Relaxed structures from a DFT study of interstitial Cl in HfSiO4 (I41/amd)

They can include metastable forms and reference structures, such as a clean host or a free molecule. Learned potentials proposed many of the starting structures, and made any amorphous part.

A periodic cell (ClHf42O168Si42, charge +1), relaxed in r2SCAN:
253
Lattice="-13.1625 0 5.9708 -6.5812 -13.1625 0 3.2906 3.2906 14.927" pbc="T T T"
O -4.505 -8.227 0.322
Si -3.294 -4.93 0.739
O -6.58 -10.291 1.13
O -6.81 -12.734 1.36
O -9.85 -12.734 1.826
O -3.293 -6.148 1.819
O -3.29 -3.719 1.825
Si -6.58 -4.925 2.24
Hf -3.301 -1.647 2.244
Si -6.662 -11.347 2.343
O -7.791 -8.238 2.653
O -5.366 -8.227 2.662
O -1.232 -1.724 2.655
O -5.366 -1.641 2.65
O -11.945 -11.523 3.308
O -7.799 -4.935 3.313
O -5.363 -4.928 3.316
O -7.868 -11.392 3.387
O -5.451 -11.285 3.445
Hf -9.903 -11.515 3.749
Si -6.584 -8.212 3.748
Hf -9.869 -4.954 3.714
Hf -3.295 -4.925 3.734
Si -6.583 -1.645 3.727
O -9.891 -9.449 4.148
O -9.868 -7.022 4.143
O -3.297 -6.999 4.143
O -9.825 -2.884 4.09
O -3.286 -0.428 4.145
O -3.297 -2.861 4.15
O 0.017 -0.429 4.749
O -13.142 -9.454 4.799
O -13.166 -7.03 4.804
O -6.581 -6.987 4.811
O -6.575 -2.863 4.804
O -6.585 -0.431 4.81
O -6.614 -9.4 4.864
Hf -13.129 -11.523 5.204
Si -9.878 -8.235 5.228
Hf -13.17 -4.981 5.204
Hf -6.581 -4.931 5.226
Si -9.856 -1.715 5.215
Si -3.288 -1.643 5.228
Hf -6.6 -11.494 5.272
O -17.581 -11.285 5.515
O -11.087 -11.527 5.646
O -15.164 -11.394 5.569
O -11.094 -4.963 5.638
O -8.658 -4.958 5.631
O -4.509 -4.932 5.638
O -2.076 -4.941 5.64
O -8.663 -11.532 5.668
O -15.243 -8.244 6.3
O -11.095 -8.242 6.306
O -8.667 -8.234 6.314
O -4.512 -8.213 6.312
O -11.059 -1.938 6.285
O -8.641 -1.728 6.301
O -4.506 -1.644 6.304
O -2.074 -1.633 6.307
Si -16.368 -11.348 6.615
Si -9.878 -11.531 6.735
Hf -13.161 -8.256 6.713
Hf -6.593 -8.219 6.728
Si -9.871 -4.997 6.706
Si -3.293 -4.935 6.717
Hf -13.193 -1.815 6.732
Hf -6.571 -1.655 6.712
O -13.163 -10.314 7.136
O -13.167 -6.204 7.131
O -6.585 -6.154 7.132
O -13.208 -3.809 7.102
O -6.582 -3.725 7.132
O -6.603 0.418 7.131
O 0.012 0.423 7.131
O -6.571 -10.307 7.15
Cl -11.509 0.321 7.467
O -9.63 0.428 7.599
O -16.452 -10.293 7.829
O -9.883 -10.315 7.81
O -9.879 -6.198 7.796
O -3.293 -6.149 7.797
O -9.831 -3.807 7.824
O -3.289 -3.718 7.796
O -3.306 0.418 7.81
Si -13.173 -11.531 8.214
Hf -9.879 -8.252 8.216
Hf -16.455 -8.192 8.214
Hf -3.296 -8.22 8.209
Si -13.17 -5 8.218
Si -6.582 -4.941 8.213
Hf -9.841 -1.814 8.196
Hf -3.289 -1.649 8.214
Si 0.007 1.633 8.225
O -11.952 -8.25 8.628
O -14.389 -8.241 8.627
O -7.802 -8.237 8.63
O -5.368 -8.228 8.628
O -11.977 -1.936 8.64
O -7.802 -1.672 8.624
O -5.368 -1.65 8.619
O -1.213 -1.643 8.622
O -14.401 -11.523 9.291
O -11.961 -11.53 9.297
O -14.382 -4.961 9.295
O -11.947 -4.966 9.286
O -7.796 -4.954 9.295
O -5.365 -4.937 9.29
O -1.214 1.634 9.295
O 1.224 1.636 9.306
Si -13.17 -8.244 9.705
Si -6.584 -8.232 9.706
Hf -9.869 -4.98 9.718
Hf -3.289 -4.929 9.696
Si -13.179 -1.713 9.712
Si -6.58 -1.655 9.701
Si 0.006 -1.643 9.698
Hf -3.291 1.634 9.707
Hf -16.444 -11.457 9.777
O -9.933 -0.428 10.029
O -9.874 -9.46 10.124
O -16.447 -9.425 10.139
O -9.875 -7.03 10.121
O -3.296 -7.004 10.11
O -9.846 -2.873 10.111
O -3.29 -2.86 10.113
O -3.292 -0.431 10.117
O -13.175 -9.459 10.786
O -6.578 -9.446 10.79
O -13.167 -7.028 10.785
O -6.579 -7.018 10.789
O -13.21 -2.884 10.833
O -6.584 -2.868 10.781
O -6.587 -0.432 10.773
O 0.011 -0.427 10.781
Si -16.457 -8.199 11.209
Si -9.876 -8.244 11.201
Si -3.294 -8.224 11.177
Hf -13.167 -4.956 11.209
Hf -6.579 -4.942 11.193
Si -9.885 -1.621 11.161
Si -3.293 -1.646 11.196
Hf -6.567 1.636 11.201
Hf 0.006 1.644 11.205
O -17.658 -11.524 11.629
O -15.247 -11.518 11.608
O -8.655 -4.952 11.606
O -11.088 -4.942 11.603
O -4.506 -4.923 11.6
O -2.071 -4.922 11.6
O -4.504 1.639 11.61
O -2.069 1.643 11.61
O 2.085 1.688 11.643
O -11.095 -1.634 12.248
O -8.665 -1.604 12.24
O -15.24 -8.214 12.282
O -11.091 -8.237 12.278
O -8.658 -8.233 12.278
O -4.496 -8.223 12.281
O -4.511 -1.644 12.272
O -2.077 -1.642 12.273
Hf -13.164 -8.237 12.689
Hf -6.593 -8.228 12.687
Si -9.872 -4.938 12.684
Si -3.288 -4.907 12.672
Hf -13.165 -1.656 12.688
Hf -6.586 -1.651 12.677
Hf -0.003 -1.642 12.681
Si -9.867 1.644 12.714
Si -3.285 1.646 12.687
O -13.169 -10.311 13.101
O -6.574 -10.298 13.111
O -13.161 -6.161 13.102
O -6.568 -6.157 13.102
O -13.156 -3.727 13.114
O -6.583 -3.724 13.094
O -6.588 0.424 13.098
O 0.002 0.43 13.099
O -3.299 -6.131 13.745
O -16.448 -10.298 13.779
O -9.869 -10.3 13.764
O -9.872 -6.152 13.764
O -9.869 -3.715 13.754
O -3.287 -3.707 13.767
O -9.863 0.427 13.783
O -3.289 0.431 13.767
Hf -3.297 -8.164 14.111
Hf -9.868 -8.226 14.178
Si -13.159 -4.946 14.184
Si -6.576 -4.937 14.178
Hf -9.874 -1.647 14.167
Hf -3.293 -1.633 14.177
Si -6.585 1.637 14.183
Si 0 1.642 14.182
O -14.381 -8.239 14.591
O -11.944 -8.24 14.593
O -7.781 -8.23 14.587
O -5.34 -8.227 14.595
O -7.802 -1.659 14.574
O -5.367 -1.654 14.585
O -11.942 -1.645 14.585
O -1.221 -1.635 14.592
O -14.377 -4.944 15.26
O -11.941 -4.945 15.259
O -7.792 -4.937 15.255
O -5.356 -4.933 15.257
O -7.799 1.641 15.268
O -5.366 1.641 15.258
O -1.212 1.647 15.263
O 1.221 1.623 15.26
Si -13.164 -8.24 15.666
Si -6.568 -8.228 15.671
Hf -9.866 -4.934 15.665
Hf -3.289 -4.899 15.668
Si -6.587 -1.656 15.658
Hf -9.867 1.644 15.695
Hf -3.29 1.648 15.668
O -16.46 -9.443 16.082
O -9.854 -9.444 16.07
O -9.858 -7.01 16.073
O -9.867 -2.859 16.074
O -3.288 -2.853 16.088
O -9.872 -0.425 16.094
O -3.293 -0.422 16.085
O -13.166 -7.017 16.739
O -6.58 -7.009 16.746
O -13.158 -2.858 16.747
O -6.582 -2.869 16.745
O -6.595 -0.437 16.731
O -13.168 -9.451 16.757
Si -9.863 -8.229 17.145
Hf -13.154 -4.927 17.156
Hf -6.582 -4.943 17.164
Si -9.871 -1.65 17.16
Hf -6.577 1.633 17.165
O -11.077 -4.936 17.564
O -8.649 -4.939 17.569
O -8.648 1.657 17.607
O -4.507 1.659 17.574
O -15.245 -8.23 18.23
O -11.078 -8.24 18.215
O -11.087 -1.659 18.242
O -8.656 -1.655 18.244
Hf -13.14 -8.204 18.614
Si -9.865 -4.949 18.646
Si -9.858 1.672 18.695
O -13.128 -6.111 19.018
O -13.164 -3.698 19.069
O -6.597 2.861 19.136
O -9.899 0.419 19.742
O -9.81 2.865 19.826
Si -13.16 -4.923 20.133
O -11.95 -1.654 20.556

A periodic cell (ClHf16O64Si16, charge +1), relaxed in r2SCAN:
97
Lattice="6.5812 -6.5812 5.9708 6.5812 6.5812 5.9708 -6.5812 -6.5812 5.9708" pbc="T T T"
O 1.203 -1.839 2.613
O -1.392 -1.963 3.016
Hf 3.309 1.649 3.723
Si 0.087 -1.736 3.797
O 3.326 -2.871 4.14
O 3.254 -0.44 4.116
O 0.076 -0.443 4.784
O 0.132 -2.9 4.896
Hf 0.006 -4.94 5.24
Si 3.3 -1.646 5.211
O -4.517 -4.943 5.616
O -2.077 -4.923 5.627
O 2.088 -4.928 5.595
O 2.082 1.638 5.636
O 4.514 1.646 5.623
O 4.54 -4.959 5.678
O 2.1 -1.639 6.306
O 4.527 -1.61 6.275
Hf 6.727 4.728 6.53
Si -3.301 -4.937 6.7
Si 3.27 -4.932 6.703
Hf 0.022 -1.639 6.716
Hf 6.598 -1.542 6.682
Si 3.297 1.638 6.707
O 0.01 -6.144 7.117
O 6.754 -5.822 7.132
O 6.648 -3.514 7.084
O 6.575 0.454 7.116
O 6.582 2.821 7.071
O 0.006 -3.71 7.155
O -3.319 -6.157 7.78
O 3.156 -6.142 7.782
O -3.298 -3.715 7.771
O 3.281 -3.708 7.773
O 3.32 0.432 7.789
O 3.255 2.844 7.8
Cl 5.69 -6.956 8.092
Hf 3.168 -8.278 8.204
Hf -3.276 -8.239 8.202
Si 0.005 -4.936 8.204
Hf 3.314 -1.632 8.184
Si 6.586 1.646 8.209
Si 6.663 -4.581 8.257
O -1.238 -8.198 8.597
O 1.175 -8.214 8.58
O -1.209 -1.614 8.597
O 1.233 -1.59 8.604
O 5.38 -1.602 8.615
O 7.821 -1.593 8.631
O -1.215 -4.961 9.275
O 1.212 -4.937 9.291
O 7.83 -4.787 9.33
O 5.392 -4.679 9.262
O 7.81 1.647 9.261
O 5.371 1.696 9.28
Si -0.031 -8.211 9.665
Hf 3.274 -4.911 9.682
Si 0.009 -1.607 9.659
Si 6.597 -1.605 9.692
Hf 9.874 1.633 9.687
Hf 3.284 1.652 9.695
O 3.12 -9.454 10.129
O 3.293 -7.002 10.078
O 9.888 -2.867 10.078
O 3.298 -2.849 10.089
O 3.318 -0.412 10.1
O 9.923 -0.435 10.132
O -0.011 -9.418 10.729
O 0.005 -6.996 10.742
O 0.038 -2.889 10.68
O 6.599 -2.82 10.782
O 0.004 -0.447 10.812
O 6.583 -0.4 10.776
Hf 0.008 -11.441 11.124
Si 3.285 -8.215 11.173
Hf 0.003 -4.966 11.154
Hf 6.596 -4.908 11.202
Si 9.905 -1.678 11.187
Si 3.349 -1.634 11.156
O 4.512 -4.954 11.572
O 2.078 -4.926 11.595
O 4.529 -8.249 12.221
O 2.128 -1.65 12.234
O 2.087 -8.15 12.27
O 11.109 -1.805 12.269
O 8.666 -1.658 12.251
O 4.535 -1.637 12.253
Si 3.306 -4.942 12.668
Hf 6.584 -1.631 12.651
O 6.568 -6.14 13.071
O 6.577 -3.708 13.085
O 3.316 -3.718 13.739
O 3.31 -6.148 13.76
Hf 3.293 -8.221 14.162
Si 6.574 -4.933 14.154
O 7.787 -4.953 15.237
O 5.369 -4.932 15.25

A periodic cell (ClHf16O64Si16, charge -1), relaxed in r2SCAN:
97
Lattice="6.5812 -6.5812 5.9708 6.5812 6.5812 5.9708 -6.5812 -6.5812 5.9708" pbc="T T T"
O -1.215 -1.639 2.661
O 1.215 -1.636 2.67
Si -0.007 -1.639 3.742
Hf 3.321 1.638 3.73
O 3.274 -2.868 4.148
O 3.344 -0.454 4.088
O -0.005 -2.861 4.813
O -0.027 -0.426 4.819
Hf -0.007 -4.931 5.23
Si 3.283 -1.634 5.208
O 4.492 -4.955 5.649
O -4.524 -4.92 5.635
O -2.084 -4.919 5.636
O 2.135 1.218 5.641
O 4.525 1.665 5.648
O 2.062 -4.892 5.674
O 2.07 -1.632 6.292
O 4.507 -1.621 6.265
Si -3.304 -4.923 6.711
Si 3.292 -4.917 6.746
Hf -0.008 -1.614 6.711
Hf 6.567 -1.636 6.726
Si 3.293 1.589 6.716
Hf 6.586 4.936 6.724
O -0.043 -6.119 7.128
O 6.611 -6.15 7.132
O -0.01 -3.692 7.142
O 6.531 -3.72 7.142
O 6.605 0.444 7.122
O 6.594 2.87 7.14
O -3.311 -6.13 7.802
O -3.3 -3.716 7.795
O 3.303 -3.665 7.788
O 3.235 2.858 7.759
O 3.43 -6.034 7.924
O 3.346 0.435 7.854
Hf -3.295 -8.22 8.213
Hf 3.302 -8.136 8.205
Si 0.004 -4.911 8.212
Si 6.586 -4.941 8.219
Hf 3.271 -1.626 8.204
Si 6.577 1.65 8.213
O 5.327 -1.497 8.534
O 1.203 -8.257 8.594
O -1.219 -8.203 8.634
O -1.183 -1.573 8.574
O 1.218 -1.608 8.62
O 7.741 -1.73 8.683
O -1.205 -4.952 9.294
O 5.383 -5.02 9.303
O 1.229 -4.93 9.275
O 7.809 -4.898 9.296
O 7.784 1.641 9.306
O 5.361 1.662 9.291
Si 0.005 -8.23 9.7
Hf 3.312 -4.903 9.726
Si 6.446 -1.674 9.699
Si -0.003 -1.631 9.693
Hf 9.854 1.647 9.716
Hf 3.272 1.669 9.688
O 10.202 -2.785 10.034
O 3.27 -9.44 10.12
O 3.241 -7.007 10.134
O 3.235 -2.832 10.12
O 3.281 -0.401 10.142
O 9.87 -0.415 10.079
O 5.916 -2.883 10.635
O -0.012 -9.447 10.78
O 0.029 -7.008 10.775
O 0.019 -2.861 10.756
O 6.564 -0.456 10.793
O -0.007 -0.427 10.788
Hf -0.017 -11.518 11.2
Si 3.264 -8.23 11.206
Hf 0.007 -4.926 11.19
Hf 6.545 -4.913 11.186
Si 3.281 -1.623 11.207
Si 9.898 -1.584 11.223
Cl 8.173 -2.973 11.441
O 4.472 -4.996 11.604
O 2.057 -4.91 11.617
O 2.053 -8.24 12.295
O 4.491 -8.226 12.271
O 11.139 -1.693 12.285
O 2.061 -1.646 12.282
O 4.461 -1.56 12.332
O 8.875 -0.974 12.431
Si 3.271 -4.941 12.696
Hf 6.542 -1.592 12.695
O 6.551 -6.133 13.097
O 6.371 -3.711 13.134
O 3.252 -6.151 13.772
O 3.288 -3.719 13.769
Hf 3.3 -8.231 14.21
Si 6.521 -4.928 14.185
O 7.763 -4.922 15.243
O 5.336 -4.968 15.295

A periodic cell (ClHf16O64Si16, charge +5), relaxed in HSE06:
97
Lattice="6.5812 -6.5812 5.9708 6.5812 6.5812 5.9708 -6.5812 -6.5812 5.9708" pbc="T T T"
O -1.213 -1.861 2.618
O 1.205 -1.752 2.587
Si 0.025 -1.746 3.681
Hf 3.355 1.547 3.845
O 3.26 -2.888 4.129
O 3.242 -0.478 4.145
O -0.09 -0.247 4.371
O 0.044 -2.794 4.882
Hf 0.021 -4.936 5.217
Si 3.232 -1.693 5.213
O -4.538 -5.114 5.611
O 2.111 -4.968 5.634
O -2.082 -4.879 5.668
O 4.585 -4.878 5.66
O 2.107 1.593 5.672
O 4.521 1.573 5.662
O 4.455 -1.709 6.274
O 2.032 -1.623 6.299
Hf 6.493 -1.596 6.551
Si -3.323 -5.041 6.661
Si 3.331 -4.874 6.67
Si 3.315 1.584 6.747
Hf 6.592 4.721 6.685
Hf 0.02 -1.711 6.808
O 6.818 -3.678 7.004
O -0.017 -6.151 7.081
O 6.569 2.745 7.095
O 0.003 -3.736 7.155
O 6.627 0.36 7.159
O 6.333 -6.205 7.473
O 3.507 -6.153 7.744
O -3.675 -3.704 7.668
O -3.287 -6.119 7.843
O 3.202 -3.749 7.821
O 3.33 0.393 7.816
O 3.302 2.798 7.808
Hf 3.234 -8.366 8.175
Hf -3.285 -8.247 8.182
Si -0.054 -4.971 8.184
Si 7.888 -3.634 8.173
Hf 3.282 -1.642 8.216
Si 6.596 1.577 8.228
O 5.394 -1.665 8.549
O -1.222 -8.212 8.57
O 1.208 -8.171 8.575
Cl 5.406 -6.119 8.573
O 7.808 -2.034 8.687
O -1.173 -1.621 8.653
O 1.218 -1.615 8.667
O 5.3 -4.74 9.013
O 1.147 -5.022 9.28
O -1.255 -4.914 9.259
O 7.847 -4.704 9.344
O 5.394 1.639 9.312
O 7.815 1.649 9.284
Si -0.016 -8.203 9.626
Si 6.487 -1.672 9.715
Hf 3.31 1.619 9.697
Hf 9.886 1.657 9.674
Hf 3.079 -4.865 9.767
Si 0.027 -1.611 9.764
O 3.221 -9.44 10.132
O 3.352 -6.995 10.061
O 3.284 -2.85 10.121
O 9.946 -2.888 10.054
O 9.867 -0.451 10.084
O 3.342 -0.441 10.1
O -0.006 -9.418 10.686
O -0.061 -7.007 10.728
O 6.642 -0.439 10.716
O 0.026 -2.894 10.765
O 6.44 -2.875 10.784
O -0.014 -0.438 10.893
Hf 0.024 -11.458 11.059
Si 3.288 -8.195 11.182
Hf -0.018 -4.968 11.194
Si 9.892 -1.688 11.158
Si 3.291 -1.627 11.193
Hf 6.655 -4.872 11.263
O 4.514 -4.932 11.516
O 2.069 -4.924 11.619
O 8.666 -1.705 12.233
O 4.521 -8.221 12.271
O 2.08 -8.119 12.279
O 11.089 -1.692 12.261
O 2.07 -1.631 12.259
O 4.499 -1.607 12.262
Si 3.341 -4.907 12.647
Hf 6.566 -1.636 12.668
O 6.58 -6.171 13.015
O 6.615 -3.741 13.089
O 3.327 -6.112 13.742
O 3.341 -3.716 13.731
Si 6.595 -4.979 14.135
Hf 3.428 -8.084 14.162
O 5.389 -4.981 15.218
O 7.801 -4.976 15.216

A periodic cell (ClHf16O64Si16, charge +4, net moment 1 μB), relaxed in HSE06:
97
Lattice="6.5812 -6.5812 5.9708 6.5812 6.5812 5.9708 -6.5812 -6.5812 5.9708" pbc="T T T"
O -1.198 -1.818 2.635
O 1.2 -1.67 2.609
Si 0.026 -1.718 3.726
Hf 3.366 1.544 3.855
O 3.267 -2.886 4.115
O 3.264 -0.477 4.152
O -0.015 -0.415 4.723
O 0.041 -2.874 4.835
Hf 0.007 -4.946 5.211
Si 3.249 -1.699 5.209
O -4.546 -5.109 5.618
O 2.082 -4.946 5.598
O -2.095 -4.89 5.663
O 4.539 -4.917 5.688
O 2.111 1.603 5.678
O 4.526 1.582 5.67
O 2.059 -1.656 6.299
O 4.47 -1.702 6.27
Hf 6.496 -1.583 6.555
Si -3.33 -5.046 6.663
Si 3.262 -4.92 6.689
Hf 0.023 -1.666 6.718
Hf 6.594 4.748 6.682
Si 3.316 1.603 6.756
O 6.829 -3.646 7.017
O -0.019 -6.148 7.092
O -0.008 -3.72 7.132
O 6.622 0.377 7.141
O 6.579 2.768 7.096
O 6.476 -6.131 7.243
O -3.673 -3.709 7.676
O 3.25 -6.159 7.766
O -3.28 -6.124 7.843
O 3.201 -3.744 7.802
O 3.316 0.399 7.815
O 3.307 2.82 7.811
Hf 3.246 -8.308 8.187
Hf -3.291 -8.25 8.178
Si -0.051 -4.945 8.172
Si 7.893 -3.637 8.193
Hf 3.278 -1.653 8.209
Si 6.586 1.586 8.217
Cl 5.599 -6.043 8.448
O -1.228 -8.216 8.572
O 1.202 -8.199 8.58
O 5.402 -1.656 8.553
O -1.171 -1.624 8.624
O 1.224 -1.622 8.639
O 7.819 -2.043 8.714
O 5.352 -4.684 9.005
O 1.139 -4.978 9.284
O -1.255 -4.904 9.253
O 7.86 -4.738 9.343
O 5.381 1.622 9.297
O 7.81 1.626 9.262
Si -0.022 -8.212 9.63
Hf 3.104 -4.907 9.707
Si 6.484 -1.695 9.728
Si 0.031 -1.618 9.727
Hf 3.296 1.623 9.696
Hf 9.867 1.654 9.681
O 3.216 -9.444 10.135
O 3.358 -7.008 10.074
O 3.29 -2.868 10.109
O 9.963 -2.889 10.064
O 9.865 -0.455 10.084
O 3.329 -0.449 10.101
O -0.025 -9.419 10.702
O -0.055 -7.003 10.719
O 6.635 -0.458 10.724
O 0.015 -2.881 10.759
O 6.446 -2.901 10.791
O -0.008 -0.439 10.846
Hf -0.006 -11.472 11.103
Si 3.277 -8.207 11.187
Hf -0.005 -4.954 11.183
Si 9.891 -1.686 11.164
Si 3.292 -1.646 11.183
Hf 6.643 -4.93 11.289
O 4.516 -4.949 11.51
O 2.075 -4.941 11.596
O 8.661 -1.724 12.225
O 4.501 -8.252 12.275
O 2.071 -8.118 12.283
O 11.089 -1.654 12.27
O 2.072 -1.646 12.255
O 4.497 -1.618 12.258
Si 3.335 -4.915 12.633
Hf 6.571 -1.644 12.67
O 6.576 -6.153 13.084
O 6.595 -3.74 13.099
O 3.333 -6.116 13.736
O 3.324 -3.721 13.718
Hf 3.439 -8.09 14.162
Si 6.583 -4.95 14.175
O 7.79 -4.946 15.248
O 5.372 -4.953 15.252

A periodic cell (ClHf16O64Si16, charge +3), relaxed in HSE06:
97
Lattice="6.5812 -6.5812 5.9708 6.5812 6.5812 5.9708 -6.5812 -6.5812 5.9708" pbc="T T T"
O 1.055 0.712 2.221
O -1.221 -1.841 2.649
O 1.193 -1.803 2.61
Si -0.003 -1.735 3.705
Hf 3.382 1.643 3.719
O 3.255 -0.444 4.125
O 3.316 -2.867 4.151
O -0.006 -0.452 4.714
O 0.019 -2.881 4.84
Hf -0.02 -4.91 5.245
Si 3.297 -1.649 5.224
O 4.524 -4.953 5.637
O -2.109 -4.924 5.62
O 2.073 -4.95 5.635
O 2.047 1.603 5.559
O 4.478 1.63 5.616
O -4.56 -5.007 5.652
O 2.072 -1.653 6.295
O 4.507 -1.627 6.313
Hf 6.632 -1.587 6.592
Si -3.313 -4.959 6.707
Si 3.287 -4.947 6.708
Hf 0.006 -1.674 6.718
Si 3.242 1.613 6.679
Hf 6.61 4.669 6.672
O -0.02 -6.134 7.148
O -0.009 -3.72 7.139
O 6.479 0.37 7.146
O 6.58 2.732 7.101
O 6.56 -3.585 7.183
Cl 6.184 -6.114 7.409
O -3.16 -6.164 7.793
O 3.307 -6.17 7.78
O -3.341 -3.746 7.791
O 3.289 -3.732 7.782
O 3.264 0.407 7.769
O 3.248 2.824 7.757
Hf -3.293 -8.259 8.211
Hf 3.305 -8.273 8.193
Si -0.006 -4.92 8.211
Hf 3.221 -1.665 8.197
Si 6.556 1.565 8.228
O -1.204 -8.237 8.613
O 1.214 -8.219 8.605
O -1.198 -1.644 8.626
O 1.204 -1.63 8.62
O 7.84 -1.44 8.553
O 5.466 -1.974 8.693
Si 6.215 -3.633 8.756
O 7.626 -4.821 9.131
O -1.203 -4.916 9.301
O 1.19 -4.948 9.287
O 5.354 1.601 9.298
O 7.764 1.579 9.297
O 5.249 -4.727 9.39
Si 0.008 -8.222 9.672
Hf 3.209 -4.969 9.728
Si 0.002 -1.625 9.71
Si 6.733 -1.493 9.688
Hf 3.284 1.622 9.679
Hf 9.847 1.629 9.7
O 3.267 -9.474 10.097
O 3.341 -7.047 10.087
O 3.221 -2.881 10.118
O 9.865 -2.869 10.092
O 3.36 -0.469 10.083
O 9.895 -0.443 10.124
O 6.816 -3.027 10.312
O 0.02 -9.425 10.747
O 0.002 -7.008 10.735
O 0.019 -2.885 10.753
O 0.001 -0.436 10.813
O 6.552 -0.469 10.854
Hf -0.005 -11.466 11.065
Si 3.322 -8.257 11.166
Hf -0.021 -4.97 11.177
Si 3.31 -1.668 11.184
Si 9.877 -1.663 11.185
Hf 6.512 -5.07 11.253
O 2.041 -4.998 11.624
O 4.473 -4.978 11.65
O 2.103 -8.228 12.227
O 4.549 -1.736 12.233
O 8.631 -1.684 12.231
O 4.526 -8.251 12.256
O 11.099 -1.675 12.266
O 2.094 -1.613 12.27
Si 3.253 -4.963 12.707
Hf 6.583 -1.59 12.777
O 6.577 -3.722 13.004
O 6.565 -6.157 13.086
O 3.29 -6.163 13.785
O 3.241 -3.741 13.767
Si 6.566 -4.909 14.128
Hf 3.343 -8.227 14.158
O 5.366 -4.896 15.216
O 7.771 -4.918 15.213

A periodic cell (ClHf16O64Si16, charge +2, net moment 1 μB), relaxed in HSE06:
97
Lattice="6.5812 -6.5812 5.9708 6.5812 6.5812 5.9708 -6.5812 -6.5812 5.9708" pbc="T T T"
O 1.17 -1.923 2.664
O -1.24 -1.719 2.666
Si -0.02 -1.713 3.742
Hf 3.345 1.718 3.833
O 3.239 -0.433 4.071
O 3.326 -2.871 4.171
O 0.014 -0.431 4.744
O -0.019 -2.871 4.867
Hf 0.053 -4.943 5.216
Si 3.276 -1.614 5.212
O 2.11 -4.94 5.643
O -4.427 -4.767 5.56
O -1.995 -4.784 5.564
O 2.075 1.639 5.634
O 4.488 1.637 5.646
O 4.538 -4.974 5.661
O 2.07 -1.622 6.293
O 4.493 -1.596 6.28
Si -3.18 -4.713 6.601
Si 3.312 -4.931 6.73
Hf -0.004 -1.662 6.731
Hf 6.571 -1.644 6.71
Si 3.271 1.644 6.731
Hf 6.487 4.774 6.737
O -0.03 -6.147 7.129
O 6.537 -3.754 7.084
O 6.605 0.393 7.129
O 6.547 2.777 7.103
O 0.011 -3.721 7.164
O 6.499 -6.217 7.357
Cl -4.757 -6.264 7.591
O -3.014 -6.114 7.614
O 3.301 -6.133 7.815
O -3.264 -3.71 7.837
O 3.291 -3.709 7.788
O 3.282 0.438 7.801
O 3.277 2.866 7.785
Hf 3.266 -8.207 8.232
Si -0.009 -4.942 8.213
Hf 3.279 -1.639 8.204
Si 6.596 1.59 8.213
Hf -3.256 -8.406 8.25
Si 6.454 -4.812 8.271
O -1.224 -8.246 8.628
O 1.195 -8.214 8.618
O 5.362 -1.676 8.621
O 7.786 -1.678 8.632
O -1.217 -1.616 8.658
O 1.208 -1.623 8.651
O 1.189 -4.951 9.302
O -1.227 -4.949 9.297
O 5.303 -4.847 9.35
O 7.75 -4.794 9.29
O 5.386 1.616 9.268
O 7.81 1.626 9.286
Si -0.005 -8.225 9.695
Hf 3.238 -4.925 9.718
Si 6.571 -1.661 9.706
Si -0.001 -1.623 9.733
Hf 9.873 1.611 9.732
Hf 3.317 1.679 9.658
O 3.286 -9.402 10.093
O 3.275 -6.99 10.134
O 3.26 -2.847 10.116
O 9.858 -0.434 10.131
O 9.87 -2.847 10.156
O 3.303 -0.398 10.163
O -0.009 -9.439 10.761
O -0.011 -7.021 10.775
O -0.035 -2.868 10.788
O 6.576 -2.872 10.792
O 6.562 -0.448 10.782
O 0.024 -0.433 10.857
Hf -0.001 -11.48 11.116
Si 3.284 -8.211 11.196
Hf 0.005 -4.97 11.192
Hf 6.541 -4.952 11.247
Si 3.3 -1.644 11.186
Si 9.845 -1.628 11.218
O 4.484 -4.957 11.633
O 2.062 -4.929 11.629
O 2.072 -8.245 12.276
O 4.493 -8.23 12.282
O 2.058 -1.704 12.275
O 4.478 -1.707 12.294
O 8.639 -1.628 12.285
O 11.059 -1.637 12.289
Si 3.277 -4.982 12.693
Hf 6.577 -1.648 12.683
O 6.569 -6.156 13.092
O 6.569 -3.733 13.108
O 3.272 -6.172 13.779
O 3.303 -3.785 13.793
Hf 3.286 -8.202 14.195
Si 6.577 -4.95 14.171
O 7.786 -4.95 15.246
O 5.372 -4.952 15.262
